Relaxed structures: BaPd2CTe

Biaxial strain was applied to BaPd2CTe in the (001) plane. Positive strain is tensile. Indices refer to the conventional cell of the ordered crystal (P4mm). The atoms and the rest of the lattice relaxed, so that the only stress is the imposed one.

BaPd2CTe (P4mm), -1% biaxial strain in the (001) plane, relaxed in PBEsol (VASP):
{"group": "P4mm", "cell": {"a": 3.872, "c": 6.813}, "sites": [["Ba", "1a", 0, 0, 0.9445], ["C", "1b", 0.5, 0.5, 0.6898], ["Pd", "2c", 0, 0.5, 0.5555], ["Te", "1b", 0.5, 0.5, 0.2547]]}

BaPd2CTe (P4mm), -2% biaxial strain in the (001) plane, relaxed in PBEsol (VASP):
{"group": "P4mm", "cell": {"a": 3.833, "c": 6.894}, "sites": [["Ba", "1a", 0, 0, 0.942], ["C", "1b", 0.5, 0.5, 0.6923], ["Pd", "2c", 0, 0.5, 0.5552], ["Te", "1b", 0.5, 0.5, 0.2553]]}

BaPd2CTe (P4mm), -3% biaxial strain in the (001) plane, relaxed in PBEsol (VASP):
{"group": "P4mm", "cell": {"a": 3.794, "c": 6.976}, "sites": [["Ba", "1a", 0, 0, 0.9398], ["C", "1b", 0.5, 0.5, 0.6947], ["Pd", "2c", 0, 0.5, 0.5549], ["Te", "1b", 0.5, 0.5, 0.2556]]}

BaPd2CTe (P4mm), -3% biaxial strain in the (001) plane, other dimensions held, relaxed in PBEsol (VASP):
{"group": "P4mm", "cell": {"a": 3.794, "c": 6.73}, "sites": [["Ba", "1a", 0, 0, 0.9439], ["C", "1b", 0.5, 0.5, 0.6984], ["Pd", "2c", 0, 0.5, 0.5534], ["Te", "1b", 0.5, 0.5, 0.251]]}
